Relaxed structures: VWB4

A uniaxial stress strained VWB4 along [100]. Positive strain is tensile. Indices refer to the conventional cell of the ordered crystal (Pmmm). On the hexagonal axes of the simpler crystal in which V and W aren't told apart, [100] is of the type <11-20>. The atoms and the rest of the lattice relaxed, so that the only stress is the imposed one.

VWB4 (Pmmm), relaxed in r2SCAN+SOC:
{"group": "Pmmm", "cell": {"a": 3.028, "b": 3.125, "c": 5.247}, "sites": [["B", "2r", 0, 0.5, 0.3282], ["B", "2t", 0.5, 0.5, 0.1625], ["V", "1a", 0, 0, 0], ["W", "1d", 0.5, 0, 0.5]]}

VWB4 (Pmmm), relaxed in HSE06:
{"group": "Pmmm", "cell": {"a": 3.027, "b": 3.096, "c": 5.234}, "sites": [["B", "2r", 0, 0.5, 0.328], ["B", "2t", 0.5, 0.5, 0.1624], ["V", "1a", 0, 0, 0], ["W", "1d", 0.5, 0, 0.5]]}

VWB4 (Pmmm), relaxed in HISS+SOC:
{"group": "Pmmm", "cell": {"a": 3.015, "b": 3.078, "c": 5.213}, "sites": [["B", "2r", 0, 0.5, 0.328], ["B", "2t", 0.5, 0.5, 0.1624], ["V", "1a", 0, 0, 0], ["W", "1d", 0.5, 0, 0.5]]}

VWB4 (Pmmm), -2% uniaxial strain along [100], relaxed in r2SCAN:
{"group": "Pmmm", "cell": {"a": 2.968, "b": 3.146, "c": 5.263}, "sites": [["B", "2r", 0, 0.5, 0.3284], ["B", "2t", 0.5, 0.5, 0.162], ["V", "1a", 0, 0, 0], ["W", "1d", 0.5, 0, 0.5]]}

VWB4 (Pmmm), -2% uniaxial strain along [100], relaxed in PBEsol:
{"group": "Pmmm", "cell": {"a": 2.963, "b": 3.129, "c": 5.255}, "sites": [["B", "2r", 0, 0.5, 0.3284], ["B", "2t", 0.5, 0.5, 0.1619], ["V", "1a", 0, 0, 0], ["W", "1d", 0.5, 0, 0.5]]}

VWB4 (Pmmm), -2% uniaxial strain along [100], relaxed in r2SCAN+SOC:
{"group": "Pmmm", "cell": {"a": 2.967, "b": 3.147, "c": 5.263}, "sites": [["B", "2r", 0, 0.5, 0.3284], ["B", "2t", 0.5, 0.5, 0.162], ["V", "1a", 0, 0, 0], ["W", "1d", 0.5, 0, 0.5]]}

VWB4 (Pmmm), -2% uniaxial strain along [100], relaxed in HSE06:
{"group": "Pmmm", "cell": {"a": 2.967, "b": 3.111, "c": 5.257}, "sites": [["B", "2r", 0, 0.5, 0.3278], ["B", "2t", 0.5, 0.5, 0.1618], ["V", "1a", 0, 0, 0], ["W", "1d", 0.5, 0, 0.5]]}

VWB4 (Pmmm), -2% uniaxial strain along [100], relaxed in HISS+SOC:
{"group": "Pmmm", "cell": {"a": 2.954, "b": 3.093, "c": 5.235}, "sites": [["B", "2r", 0, 0.5, 0.3278], ["B", "2t", 0.5, 0.5, 0.1618], ["V", "1a", 0, 0, 0], ["W", "1d", 0.5, 0, 0.5]]}

VWB4 (Pmmm), -1% uniaxial strain along [100], relaxed in r2SCAN:
{"group": "Pmmm", "cell": {"a": 2.998, "b": 3.135, "c": 5.256}, "sites": [["B", "2r", 0, 0.5, 0.3282], ["B", "2t", 0.5, 0.5, 0.1622], ["V", "1a", 0, 0, 0], ["W", "1d", 0.5, 0, 0.5]]}

VWB4 (Pmmm), -1% uniaxial strain along [100], relaxed in PBEsol:
{"group": "Pmmm", "cell": {"a": 2.993, "b": 3.117, "c": 5.247}, "sites": [["B", "2r", 0, 0.5, 0.3282], ["B", "2t", 0.5, 0.5, 0.1622], ["V", "1a", 0, 0, 0], ["W", "1d", 0.5, 0, 0.5]]}

VWB4 (Pmmm), -1% uniaxial strain along [100], relaxed in r2SCAN+SOC:
{"group": "Pmmm", "cell": {"a": 2.997, "b": 3.135, "c": 5.255}, "sites": [["B", "2r", 0, 0.5, 0.3283], ["B", "2t", 0.5, 0.5, 0.1622], ["V", "1a", 0, 0, 0], ["W", "1d", 0.5, 0, 0.5]]}

VWB4 (Pmmm), -1% uniaxial strain along [100], relaxed in HSE06:
{"group": "Pmmm", "cell": {"a": 2.997, "b": 3.103, "c": 5.245}, "sites": [["B", "2r", 0, 0.5, 0.3279], ["B", "2t", 0.5, 0.5, 0.1621], ["V", "1a", 0, 0, 0], ["W", "1d", 0.5, 0, 0.5]]}

VWB4 (Pmmm), -1% uniaxial strain along [100], relaxed in HISS+SOC:
{"group": "Pmmm", "cell": {"a": 2.984, "b": 3.086, "c": 5.224}, "sites": [["B", "2r", 0, 0.5, 0.3279], ["B", "2t", 0.5, 0.5, 0.1621], ["V", "1a", 0, 0, 0], ["W", "1d", 0.5, 0, 0.5]]}

VWB4 (Pmmm), +1% uniaxial strain along [100], relaxed in r2SCAN:
{"group": "Pmmm", "cell": {"a": 3.059, "b": 3.114, "c": 5.24}, "sites": [["B", "2r", 0, 0.5, 0.3282], ["B", "2t", 0.5, 0.5, 0.1626], ["V", "1a", 0, 0, 0], ["W", "1d", 0.5, 0, 0.5]]}

VWB4 (Pmmm), +1% uniaxial strain along [100], relaxed in PBEsol:
{"group": "Pmmm", "cell": {"a": 3.054, "b": 3.096, "c": 5.231}, "sites": [["B", "2r", 0, 0.5, 0.328], ["B", "2t", 0.5, 0.5, 0.1626], ["V", "1a", 0, 0, 0], ["W", "1d", 0.5, 0, 0.5]]}

VWB4 (Pmmm), +1% uniaxial strain along [100], relaxed in r2SCAN+SOC:
{"group": "Pmmm", "cell": {"a": 3.058, "b": 3.114, "c": 5.239}, "sites": [["B", "2r", 0, 0.5, 0.3283], ["B", "2t", 0.5, 0.5, 0.1626], ["V", "1a", 0, 0, 0], ["W", "1d", 0.5, 0, 0.5]]}

VWB4 (Pmmm), +1% uniaxial strain along [100], relaxed in HSE06:
{"group": "Pmmm", "cell": {"a": 3.058, "b": 3.089, "c": 5.224}, "sites": [["B", "2r", 0, 0.5, 0.3281], ["B", "2t", 0.5, 0.5, 0.1627], ["V", "1a", 0, 0, 0], ["W", "1d", 0.5, 0, 0.5]]}

VWB4 (Pmmm), +1% uniaxial strain along [100], relaxed in HISS+SOC:
{"group": "Pmmm", "cell": {"a": 3.045, "b": 3.071, "c": 5.203}, "sites": [["B", "2r", 0, 0.5, 0.3281], ["B", "2t", 0.5, 0.5, 0.1627], ["V", "1a", 0, 0, 0], ["W", "1d", 0.5, 0, 0.5]]}

VWB4 (Pmmm), +2% uniaxial strain along [100], relaxed in r2SCAN:
{"group": "Pmmm", "cell": {"a": 3.089, "b": 3.104, "c": 5.232}, "sites": [["B", "2r", 0, 0.5, 0.3283], ["B", "2t", 0.5, 0.5, 0.1627], ["V", "1a", 0, 0, 0], ["W", "1d", 0.5, 0, 0.5]]}

VWB4 (Pmmm), +2% uniaxial strain along [100], relaxed in PBEsol:
{"group": "Pmmm", "cell": {"a": 3.084, "b": 3.086, "c": 5.223}, "sites": [["B", "2r", 0, 0.5, 0.3281], ["B", "2t", 0.5, 0.5, 0.1628], ["V", "1a", 0, 0, 0], ["W", "1d", 0.5, 0, 0.5]]}

VWB4 (Pmmm), +2% uniaxial strain along [100], relaxed in r2SCAN+SOC:
{"group": "Pmmm", "cell": {"a": 3.088, "b": 3.104, "c": 5.232}, "sites": [["B", "2r", 0, 0.5, 0.3284], ["B", "2t", 0.5, 0.5, 0.1628], ["V", "1a", 0, 0, 0], ["W", "1d", 0.5, 0, 0.5]]}

VWB4 (Pmmm), +2% uniaxial strain along [100], relaxed in HSE06:
{"group": "Pmmm", "cell": {"a": 3.081, "b": 3.088, "c": 5.215}, "sites": [["B", "2s", 0.5, 0, 0.3281], ["B", "2t", 0.5, 0.5, 0.1629], ["V", "1a", 0, 0, 0], ["W", "1g", 0, 0.5, 0.5]]}

VWB4 (Pmmm), +2% uniaxial strain along [100], relaxed in HISS+SOC:
{"group": "Pmmm", "cell": {"a": 3.063, "b": 3.075, "c": 5.195}, "sites": [["B", "2s", 0.5, 0, 0.3282], ["B", "2t", 0.5, 0.5, 0.1629], ["V", "1a", 0, 0, 0], ["W", "1g", 0, 0.5, 0.5]]}

VWB4 (Pmmm), +2% uniaxial strain along [100], other dimensions held, relaxed in r2SCAN:
{"group": "Pmmm", "cell": {"a": 3.089, "b": 3.124, "c": 5.248}, "sites": [["B", "2r", 0, 0.5, 0.3284], ["B", "2t", 0.5, 0.5, 0.1628], ["V", "1a", 0, 0, 0], ["W", "1d", 0.5, 0, 0.5]]}

VWB4 (Pmmm), +2% uniaxial strain along [100], other dimensions held, relaxed in PBEsol:
{"group": "Pmmm", "cell": {"a": 3.084, "b": 3.106, "c": 5.239}, "sites": [["B", "2r", 0, 0.5, 0.3282], ["B", "2t", 0.5, 0.5, 0.1629], ["V", "1a", 0, 0, 0], ["W", "1d", 0.5, 0, 0.5]]}

VWB4 (Pmmm), +2% uniaxial strain along [100], other dimensions held, relaxed in r2SCAN+SOC:
{"group": "Pmmm", "cell": {"a": 3.088, "b": 3.125, "c": 5.247}, "sites": [["B", "2r", 0, 0.5, 0.3285], ["B", "2t", 0.5, 0.5, 0.1629], ["V", "1a", 0, 0, 0], ["W", "1d", 0.5, 0, 0.5]]}

VWB4 (Pmmm), +2% uniaxial strain along [100], other dimensions held, relaxed in HSE06:
{"group": "Pmmm", "cell": {"a": 3.088, "b": 3.096, "c": 5.235}, "sites": [["B", "2r", 0, 0.5, 0.3282], ["B", "2t", 0.5, 0.5, 0.1629], ["V", "1a", 0, 0, 0], ["W", "1d", 0.5, 0, 0.5]]}

VWB4 (Pmmm), +2% uniaxial strain along [100], other dimensions held, relaxed in HISS+SOC:
{"group": "Pmmm", "cell": {"a": 3.075, "b": 3.078, "c": 5.213}, "sites": [["B", "2r", 0, 0.5, 0.3283], ["B", "2t", 0.5, 0.5, 0.163], ["V", "1a", 0, 0, 0], ["W", "1d", 0.5, 0, 0.5]]}
